Computed properties of Cu3AuAg2Zn8 (Pm)

This crystal was modelled from Au2AgZn4 (R-3m) by replacing 75% of the Au by Cu in an ordered pattern.

Method
VASP relaxed the cell in r2SCAN, with PBE PAW potentials (Cu, Zn, Ag, Au), a 500 eV cutoff, Gaussian smearing of 0.1 eV. A copy was also relaxed with PBEsol (Quantum ESPRESSO) and the machine-learned potential PET-OMat-S.

Computing times, on virtual CPUs of a shared Intel Xeon server
Method | k-points | One run
r2SCAN (VASP) | 7×5×4 | not given
r2SCAN (GPAW) | 7×5×4 | 9.4 min on 8 CPUs
PBEsol (Quantum ESPRESSO) | 7×5×4 | not given
PET-OMat-S | n/a | under 1 s on 1 CPU
One run is the wall time to compute the 14-atom cell from scratch, at fixed geometry with those k-points, plus any analysis of its bands, orbitals and charges, which differs between methods.

The density of states is a broadened average over interpolated bands, and can be 20% or more from the value at the Fermi level itself. The k-mesh alone changes the proportions of a cell here by 3.1%, so axial ratios and single lattice constants are uncertain by about that much. The k-mesh alone can make changes of about 3% in the density of states, so its trend here is hardly resolved.

Structure
Monoclinic, Pm (No. 6), with a = 7.121 Å, b = 4.242 Å, c = 7.367 Å, β = 109.8°
Zn 1a (0.409, 0, 0.119), 1b (0.404, 1/2, 0.648), 1a (0.601, 0, 0.862), 1b (0.616, 1/2, 0.377), 1b (0.169, 1/2, 0.880), 1a (0.170, 0, 0.400), 1b (0.804, 1/2, 0.102), 1a (0.816, 0, 0.606)
Ag 1a (0.995, 0, 0.995), 1b (0.000, 1/2, 0.503)
Cu 1a (0.774, 0, 0.259), 1b (0.771, 1/2, 0.758), 1a (0.231, 0, 0.746)
Au 1b (0.240, 1/2, 0.243)

Properties
Method | Formation energy (eV/atom) | Volume per atom (Å³) | Bulk modulus (GPa) | Density of states within 0.4 eV of E_F (states/eV per atom)
r2SCAN | −0.045 | 14.95 | n/a | 0.23
PBEsol | −0.048 | 14.52 | n/a | 0.24
PET-OMat-S | −0.058 | 15.49 | 78 | n/a

It has no band gap in r2SCAN.

Stability
At 0 K, PET-OMat-S finds no imaginary vibration in a supercell of 28 atoms. Its r2SCAN energy of mixing from Au2AgZn4 and Cu2AgZn4 in the R-3m structure is +11 meV/atom.